Relaxed structures: LaAg2Sn2

Films of LaAg2Sn2 with (100) faces were cut to different thicknesses. Each has the bulk's composition, and bare surfaces. Indices refer to the conventional cell of the ordered crystal (I4/mmm). The in-plane lattice was held at the bulk's, and all atoms relaxed.

LaAg2Sn2 (I4/mmm), relaxed in r2SCAN+SOC:
{"group": "I4/mmm", "cell": {"a": 4.565, "c": 11.835}, "sites": [["Ag", "4d", 0, 0.5, 0.25], ["La", "2a", 0, 0, 0], ["Sn", "4e", 0, 0, 0.3824]]}

The (100) surface of LaAg2Sn2 (I4/mmm), 4.5 Å film, relaxed in r2SCAN:
10
Lattice="11.8404 0 0 0 4.5652 0 0 0 15.2573" pbc="T T F"
Sn 1.52 2.283 6.182
Sn 10.32 2.283 6.182
Ag 3.078 0 6.651
Ag 8.762 0 6.651
La 5.92 2.283 7.166
La 0 0 8.091
Ag 2.842 2.283 8.606
Ag 8.998 2.283 8.606
Sn 4.4 0 9.075
Sn 7.441 0 9.075

The (100) surface of LaAg2Sn2 (I4/mmm), 4.5 Å film, relaxed in PBEsol:
10
Lattice="11.6769 0 0 0 4.515 0 0 0 15.2573" pbc="T T F"
Sn 1.518 2.257 6.156
Sn 10.159 2.257 6.156
Ag 3.05 0 6.668
Ag 8.627 0 6.668
La 5.838 2.257 7.193
La 0 0 8.064
Ag 2.789 2.257 8.589
Ag 8.888 2.257 8.589
Sn 4.32 0 9.101
Sn 7.357 0 9.101

The (100) surface of LaAg2Sn2 (I4/mmm), 4.5 Å film, relaxed in r2SCAN+SOC:
10
Lattice="11.8355 0 0 0 4.5647 0 0 0 15.2573" pbc="T T F"
Sn 1.521 2.282 6.182
Sn 10.315 2.282 6.182
Ag 3.076 0 6.651
Ag 8.759 0 6.651
La 5.918 2.282 7.168
La 0 0 8.089
Ag 2.841 2.282 8.606
Ag 8.994 2.282 8.606
Sn 4.397 0 9.075
Sn 7.438 0 9.075

The (100) surface of LaAg2Sn2 (I4/mmm), 6.8 Å film, relaxed in r2SCAN:
15
Lattice="11.8404 0 0 0 4.5652 0 0 0 17.5146" pbc="T T F"
Sn 1.399 2.283 6.183
Sn 10.442 2.283 6.183
Ag 2.797 0 6.633
Ag 9.043 0 6.633
La 5.92 2.283 6.835
La 0 0 8.757
Sn 4.491 0 8.757
Sn 7.35 0 8.757
Ag 2.674 2.283 8.757
Ag 9.167 2.283 8.757
La 5.92 2.283 10.68
Ag 2.797 0 10.882
Ag 9.043 0 10.882
Sn 1.399 2.283 11.331
Sn 10.442 2.283 11.331

The (100) surface of LaAg2Sn2 (I4/mmm), 6.8 Å film, relaxed in PBEsol:
15
Lattice="11.6769 0 0 0 4.515 0 0 0 17.5146" pbc="T T F"
Sn 1.402 2.257 6.201
Sn 10.275 2.257 6.201
Ag 2.8 0 6.617
Ag 8.877 0 6.617
La 5.838 2.257 6.833
La 0 0 8.757
Sn 4.419 0 8.757
Sn 7.258 0 8.757
Ag 2.654 2.257 8.757
Ag 9.023 2.257 8.757
La 5.838 2.257 10.681
Ag 2.8 0 10.898
Ag 8.877 0 10.898
Sn 1.402 2.257 11.314
Sn 10.275 2.257 11.314

The (100) surface of LaAg2Sn2 (I4/mmm), 6.8 Å film, relaxed in r2SCAN+SOC:
15
Lattice="11.8355 0 0 0 4.5647 0 0 0 17.5146" pbc="T T F"
Sn 1.398 2.282 6.187
Sn 10.438 2.282 6.187
Ag 2.797 0 6.633
Ag 9.038 0 6.633
La 5.918 2.282 6.833
La 0 0 8.757
Sn 4.489 0 8.757
Sn 7.347 0 8.757
Ag 2.676 2.282 8.757
Ag 9.159 2.282 8.757
La 5.918 2.282 10.682
Ag 2.797 0 10.882
Ag 9.038 0 10.882
Sn 1.398 2.282 11.327
Sn 10.438 2.282 11.327

The (100) surface of LaAg2Sn2 (I4/mmm), 9.0 Å film, relaxed in r2SCAN:
20
Lattice="11.8404 0 0 0 4.5652 0 0 0 19.7719" pbc="T T F"
Sn 1.416 2.283 6.104
Sn 10.424 2.283 6.104
Ag 2.807 0 6.648
Ag 9.034 0 6.648
La 5.92 2.283 6.879
La 0 0 8.647
Ag 2.831 2.283 8.583
Ag 9.009 2.283 8.583
Sn 4.497 0 8.814
Sn 7.343 0 8.814
Sn 1.423 2.283 10.958
Sn 10.418 2.283 10.958
La 5.92 2.283 11.124
Ag 3.089 0 11.189
Ag 8.751 0 11.189
La 0 0 12.893
Ag 3.114 2.283 13.124
Ag 8.727 2.283 13.124
Sn 4.504 0 13.668
Sn 7.336 0 13.668

The (100) surface of LaAg2Sn2 (I4/mmm), 9.0 Å film, relaxed in PBEsol:
20
Lattice="11.6769 0 0 0 4.515 0 0 0 19.7719" pbc="T T F"
Sn 1.421 2.257 6.097
Sn 10.256 2.257 6.097
Ag 2.817 0 6.667
Ag 8.859 0 6.667
La 5.838 2.257 6.904
La 0 0 8.642
Ag 2.813 2.257 8.559
Ag 8.864 2.257 8.559
Sn 4.427 0 8.872
Sn 7.25 0 8.872
Sn 1.412 2.257 10.9
Sn 10.265 2.257 10.9
La 5.838 2.257 11.13
Ag 3.026 0 11.213
Ag 8.651 0 11.213
La 0 0 12.868
Ag 3.021 2.257 13.105
Ag 8.656 2.257 13.105
Sn 4.417 0 13.675
Sn 7.26 0 13.675

The (100) surface of LaAg2Sn2 (I4/mmm), 9.0 Å film, relaxed in r2SCAN+SOC:
20
Lattice="11.8355 0 0 0 4.5647 0 0 0 19.7719" pbc="T T F"
Sn 1.416 2.282 6.106
Sn 10.419 2.282 6.106
Ag 2.806 0 6.65
Ag 9.029 0 6.65
La 5.918 2.282 6.879
La 0 0 8.645
Ag 2.832 2.282 8.583
Ag 9.003 2.282 8.583
Sn 4.496 0 8.815
Sn 7.339 0 8.815
Sn 1.422 2.282 10.957
Sn 10.414 2.282 10.957
La 5.918 2.282 11.127
Ag 3.085 0 11.189
Ag 8.75 0 11.189
La 0 0 12.893
Ag 3.111 2.282 13.122
Ag 8.724 2.282 13.122
Sn 4.501 0 13.666
Sn 7.334 0 13.666
